Relaxed structures: MgB2C2

In MgB2C2, a fraction x of the Mg atoms was replaced by Cd. Every composition used one cell of 10 atoms with 2 of these sites, and the atoms and the lattice relaxed.

MgB2C2 (Pnnm), relaxed in SOGGA (VASP):
{"group": "Pnnm", "cell": {"a": 4.614, "b": 7.122, "c": 2.768}, "sites": [["B", "4g", 0.1118, 0.7286, 0.5], ["C", "4g", 0.2197, 0.2199, 0.5], ["Mg", "2a", 0, 0, 0]]}

MgCdB4C4 (P2/m), unstable to distortion according to a learned potential, relaxed in r2SCAN (our DFT code):
{"group": "P2/m", "cell": {"a": 4.647, "b": 2.771, "c": 7.778, "beta": 90.33}, "sites": [["B", "2m", 0.3705, 0, 0.2508], ["B", "2n", 0.1306, 0.5, 0.7177], ["C", "2m", 0.2985, 0, 0.7065], ["C", "2n", 0.2025, 0.5, 0.2448], ["Cd", "1a", 0, 0, 0], ["Mg", "1h", 0.5, 0.5, 0.5]]}

MgCdB4C4 (P2/m), unstable to distortion according to a learned potential, relaxed in PBEsol (our DFT code):
{"group": "P2/m", "cell": {"a": 4.652, "b": 2.77, "c": 7.689, "beta": 90.18}, "sites": [["B", "2m", 0.3722, 0, 0.2491], ["B", "2n", 0.1287, 0.5, 0.7193], ["C", "2m", 0.2964, 0, 0.7091], ["C", "2n", 0.2048, 0.5, 0.2443], ["Cd", "1a", 0, 0, 0], ["Mg", "1h", 0.5, 0.5, 0.5]]}

MgCdB4C4 (P2/m), unstable to distortion according to a learned potential, relaxed in SOGGA (VASP):
{"group": "P2/m", "cell": {"a": 4.653, "b": 2.773, "c": 7.631, "beta": 90.19}, "sites": [["B", "2m", 0.3775, 0, 0.7516], ["B", "2n", 0.1234, 0.5, 0.2812], ["C", "2m", 0.2914, 0, 0.2911], ["C", "2n", 0.2104, 0.5, 0.756], ["Cd", "1a", 0, 0, 0], ["Mg", "1h", 0.5, 0.5, 0.5]]}

CdB2C2 (Pnnm), unstable to distortion according to a learned potential, relaxed in PBEsol (our DFT code):
{"group": "Pnnm", "cell": {"a": 4.68, "b": 8.228, "c": 2.772}, "sites": [["B", "4g", 0.1341, 0.738, 0.5], ["C", "4g", 0.1995, 0.2331, 0.5], ["Cd", "2a", 0, 0, 0]]}

CdB2C2 (Pnnm), unstable to distortion according to a learned potential, relaxed in SOGGA (VASP):
{"group": "Pnnm", "cell": {"a": 4.681, "b": 8.159, "c": 2.776}, "sites": [["B", "4g", 0.1244, 0.7375, 0.5], ["C", "4g", 0.2094, 0.2334, 0.5], ["Cd", "2a", 0, 0, 0]]}
